Relaxed structures: TiGeSb

One point defect at a time was put into TiGeSb: Sb vacancy; Ge interstitial. The perfect cell has 24 atoms. Its lattice was held, and the atoms relaxed.

A neutral Sb vacancy in TiGeSb (P4/nmm), 24-atom cell, relaxed in PBEsol (VASP):
{"group": "I4mm", "cell": {"a": 7.351, "c": 16.292}, "sites": [["Ge", "8d", 0, 0.2481, 0.2522], ["Ge", "8d", 0, 0.2496, 0.7497], ["Sb", "2a", 0, 0, 0.9439], ["Sb", "4b", 0, 0.5, 0.442], ["Sb", "8c", 0.2469, 0.2469, 0.5559], ["Ti", "2a", 0, 0, 0.1254], ["Ti", "2a", 0, 0, 0.6255], ["Ti", "4b", 0, 0.5, 0.1273], ["Ti", "8c", 0.244, 0.244, 0.8734]]}

A neutral Ge interstitial in TiGeSb (P4/nmm), 24-atom cell, relaxed in PBEsol (VASP):
{"group": "I4mm", "cell": {"a": 7.351, "c": 16.292}, "sites": [["Ge", "2a", 0, 0, 0.326], ["Ge", "8d", 0, 0.2471, 0.7528], ["Ge", "8d", 0, 0.2713, 0.2382], ["Sb", "2a", 0, 0, 0.4747], ["Sb", "2a", 0, 0, 0.9411], ["Sb", "4b", 0, 0.5, 0.4391], ["Sb", "8c", 0.2453, 0.2453, 0.0585], ["Ti", "2a", 0, 0, 0.1272], ["Ti", "2a", 0, 0, 0.6354], ["Ti", "4b", 0, 0.5, 0.1206], ["Ti", "8c", 0.2455, 0.2455, 0.3727]]}
